Relaxed structures: PtPdNi2

Films of PtPdNi2 with (11-20) faces were cut to different thicknesses. Each has the bulk's composition, and bare surfaces. Indices refer to the conventional cell of the ordered crystal (R3m). The in-plane lattice was held at the bulk's, and all atoms relaxed.

PtPdNi2 (R3m), spin-polarized, relaxed in r2SCAN:
{"group": "R3m", "cell": {"a": 2.69, "c": 25.34}, "sites": [["Ni", "3a", 0, 0, 0.0004], ["Ni", "3a", 0, 0, 0.1664], ["Pd", "3a", 0, 0, 0.4159], ["Pt", "3a", 0, 0, 0.5841]]}

PtPdNi2 (R3m), spin-polarized, relaxed in PBEsol:
{"group": "R3m", "cell": {"a": 2.666, "c": 25.133}, "sites": [["Ni", "3a", 0, 0, 0.0001], ["Ni", "3a", 0, 0, 0.1666], ["Pd", "3a", 0, 0, 0.4164], ["Pt", "3a", 0, 0, 0.5836]]}

The (11-20) surface of PtPdNi2 (R3m), 4.0 Å film, spin-polarized, relaxed in r2SCAN:
12
Lattice="8.5882 -0.0008 0 -0.8419 4.5819 0 0 0 15.6668" pbc="T T F"
Pd 6.386 0.458 6.469
Pt 1.323 4.183 6.55
Ni 4.065 1.388 6.712
Ni 8.144 2.32 6.686
Ni -0.012 0.075 7.833
Pt 1.83 1.916 7.833
Pd 5.928 2.767 7.833
Ni 3.6 3.739 7.833
Ni 4.065 1.388 8.955
Ni 8.144 2.32 8.981
Pt 1.323 4.183 9.117
Pd 6.386 0.458 9.198

The (11-20) surface of PtPdNi2 (R3m), 4.0 Å film, spin-polarized, relaxed in PBEsol:
12
Lattice="8.5179 0 0 -0.8346 4.5421 0 0 0 15.6668" pbc="T T F"
Pd 6.326 0.46 6.504
Pt 1.356 4.139 6.534
Ni 4.003 1.385 6.715
Ni 8.085 2.326 6.695
Ni 0.002 0.059 7.833
Pt 1.78 1.871 7.833
Pd 5.879 2.743 7.833
Ni 3.565 3.685 7.833
Ni 4.003 1.385 8.952
Ni 8.085 2.326 8.971
Pt 1.356 4.139 9.133
Pd 6.326 0.46 9.163

The (11-20) surface of PtPdNi2 (R3m), 5.3 Å film, spin-polarized, relaxed in r2SCAN:
16
Lattice="8.5882 -0.0008 0 -0.8419 4.5819 0 0 0 16.9999" pbc="T T F"
Pd 6.419 0.468 6.428
Pt 1.379 4.196 6.496
Ni 8.126 2.372 6.681
Ni 4.058 1.385 6.899
Pt 1.739 1.9 7.738
Ni 3.592 3.702 7.718
Ni 0.014 0.017 7.806
Pd 5.932 2.756 7.833
Pd 6.353 0.465 9.167
Ni -0.407 2.308 9.194
Ni 4.013 1.411 9.282
Pt 1.318 4.191 9.262
Ni 3.637 3.676 10.101
Ni 8.547 0.081 10.319
Pt 1.8 1.905 10.504
Pd 5.998 2.759 10.572

The (11-20) surface of PtPdNi2 (R3m), 5.3 Å film, spin-polarized, relaxed in PBEsol:
16
Lattice="8.5179 0 0 -0.8346 4.5421 0 0 0 16.9999" pbc="T T F"
Pd 6.341 0.453 6.448
Pt 1.344 4.147 6.513
Ni 8.074 2.332 6.788
Ni 4.025 1.357 6.882
Ni 3.563 3.706 7.732
Ni -0.001 0.046 7.787
Pt 1.775 1.878 7.759
Pd 5.883 2.735 7.833
Pd 6.301 0.464 9.167
Ni -0.418 2.317 9.213
Pt 1.358 4.149 9.241
Ni 3.981 1.435 9.268
Ni 3.608 3.628 10.118
Ni 8.492 0.061 10.212
Pt 1.761 1.876 10.487
Pd 5.923 2.724 10.552

The (11-20) surface of PtPdNi2 (R3m), 6.7 Å film, spin-polarized, relaxed in r2SCAN:
20
Lattice="8.5882 -0.0008 0 -0.8419 4.5819 0 0 0 18.3331" pbc="T T F"
Pd 6.416 0.455 6.45
Pt 1.363 4.153 6.525
Ni 8.15 2.344 6.736
Ni 4.064 1.335 6.824
Pt 1.792 1.871 7.727
Pd 5.94 2.749 7.768
Ni 3.586 3.787 7.849
Ni 8.578 0.045 7.853
Pd 6.323 0.433 9.167
Ni 3.996 1.585 9.167
Ni 8.136 2.318 9.167
Pt 1.385 4.174 9.167
Ni 8.578 0.045 10.48
Ni 3.586 3.787 10.485
Pt 1.792 1.871 10.606
Pd 5.94 2.749 10.565
Ni 4.064 1.335 11.509
Ni 8.15 2.344 11.597
Pt 1.363 4.153 11.808
Pd 6.416 0.455 11.884

The (11-20) surface of PtPdNi2 (R3m), 6.7 Å film, spin-polarized, relaxed in PBEsol:
20
Lattice="8.5179 0 0 -0.8346 4.5421 0 0 0 18.3331" pbc="T T F"
Pd 6.345 0.44 6.49
Pt 1.342 4.14 6.554
Ni 4.021 1.346 6.83
Ni 8.083 2.316 6.775
Pt 1.781 1.877 7.751
Pd 5.89 2.716 7.783
Ni 3.573 3.712 7.818
Ni -0.006 0.045 7.851
Pd 6.285 0.427 9.167
Ni 3.964 1.571 9.167
Ni 8.086 2.299 9.167
Pt 1.382 4.153 9.167
Ni -0.006 0.045 10.482
Pd 5.89 2.716 10.55
Ni 3.573 3.712 10.515
Pt 1.781 1.877 10.583
Ni 4.021 1.346 11.503
Ni 8.083 2.316 11.558
Pd 6.345 0.44 11.843
Pt 1.342 4.14 11.779

The (11-20) surface of PtPdNi2 (R3m), 8.0 Å film, spin-polarized, relaxed in r2SCAN:
24
Lattice="8.5882 -0.0008 0 -0.8419 4.5819 0 0 0 19.6662" pbc="T T F"
Pd 6.419 0.435 6.4
Pt 1.304 4.186 6.519
Ni -0.416 2.301 6.662
Ni 4.085 1.323 6.883
Ni 8.56 0.07 7.831
Pt 1.821 1.93 7.753
Pd 5.99 2.74 7.758
Ni 3.616 3.706 7.875
Pd 6.345 0.433 9.128
Ni 3.997 1.552 9.227
Ni 8.132 2.308 9.188
Pt 1.329 4.209 9.151
Ni 3.576 3.843 10.439
Ni 8.553 0.017 10.478
Pt 1.75 1.918 10.515
Pd 5.924 2.724 10.539
Ni 4.037 1.415 11.791
Ni 8.139 2.361 11.836
Pd 6.411 0.449 11.909
Pt 1.4 4.221 11.914
Ni 3.664 3.614 12.783
Ni 0.005 0.01 13.005
Pt 1.725 1.895 13.147
Pd 5.998 2.726 13.267

The (11-20) surface of PtPdNi2 (R3m), 8.0 Å film, spin-polarized, relaxed in PBEsol:
24
Lattice="8.5179 0 0 -0.8346 4.5421 0 0 0 19.6662" pbc="T T F"
Pd 6.349 0.442 6.465
Pt 1.339 4.135 6.531
Ni 8.09 2.311 6.794
Ni 4.024 1.33 6.873
Pt 1.787 1.875 7.766
Pd 5.891 2.718 7.793
Ni -0.001 0.04 7.863
Ni 3.569 3.695 7.851
Pd 6.302 0.434 9.134
Ni 3.976 1.533 9.235
Ni 8.08 2.309 9.207
Pt 1.361 4.158 9.164
Ni 3.558 3.804 10.431
Ni 8.497 0.038 10.459
Pt 1.778 1.887 10.502
Pd 5.885 2.705 10.533
Ni 3.986 1.424 11.815
Ni -0.419 2.311 11.803
Pd 6.308 0.447 11.874
Pt 1.37 4.146 11.9
Ni 3.607 3.601 12.794
Ni 8.508 0.04 12.872
Pt 1.756 1.864 13.135
Pd 5.931 2.713 13.201
